Computed properties of InGaTeS5 (P1)

InGaTeS5 was derived from In2TeS5 (P1) by replacing 50% of the In by Ga in an ordered pattern.

Method
The geometry is from r2SCAN (our DFT code, 500 eV cutoff). Single-point runs followed with G0W0@HSE06 (VASP). Values from PBEsol (our DFT code) follow a separate relaxation.

Computing times, on virtual CPUs of a shared AMD EPYC server
Method | k-points | One run
r2SCAN (our DFT code) | 5×5×5 | 2.4 min on 1 CPU
PBEsol (our DFT code) | 5×5×5 | 73 s on 1 CPU
MVS (VASP) | 5×5×5 | not given
revTPSS (VASP) | 5×5×5 | not given
r2SCAN0 (VASP) | 3×3×3 | not given
HSE06 (our DFT code) | 3×3×3 | 74 s on 1 CPU
G0W0@HSE06 (VASP) | 2×2×2 | not given
evGW@r2SCAN (VASP) | 2×2×2 | not given
One run is the wall time to compute the 8-atom cell from scratch, at fixed geometry with those k-points, plus any analysis of its bands, orbitals and charges, which differs between methods.

The G0W0@HSE06 gap is rough, as its basis and k-mesh aren't fully converged. Spin-orbit coupling is left out of the properties listed below, though the crystal holds Te. The formation energy's elemental references include the S8 molecule.

Properties
Property | r2SCAN | G0W0@HSE06 | PBEsol
Band gap (eV) | 2.18 | 3.43 | 1.70
Formation energy (eV/atom) | −0.437 | n/a | −0.327
Volume per atom (Å³) | 27.88 | n/a | 26.23
Mean static permittivity | 14.0 | n/a | 15.5

In r2SCAN the gap is indirect; the valence edge is mainly S p; the conduction edge is mainly S p and Te p. evGW@r2SCAN tends to overestimate gaps. The self-consistent evGW@r2SCAN in the program VASP gives a band gap of 3.59 eV.

Stability
At 0 K, r2SCAN finds no imaginary vibration at the zone centre.

Structure
{"space_group": "P1 (No. 1)", "abc_angstrom": [6.555, 6.702, 6.892], "angles": [117.75, 90.85, 118.9], "sites": [["S", "1a", 0.8404, 0.6615, 0.6204], ["S", "1a", 0.337, 0.0712, 0.1836], ["S", "1a", 0.4158, 0.0451, 0.65], ["S", "1a", 0.0566, 0.3915, 0.1086], ["S", "1a", 0.6574, 0.737, 0.1028], ["Ga", "1a", 0.9782, 0.9913, 0.0123], ["In", "1a", 0.6728, 0.3564, 0.074], ["Te", "1a", 0.4374, 0.3956, 0.632]]}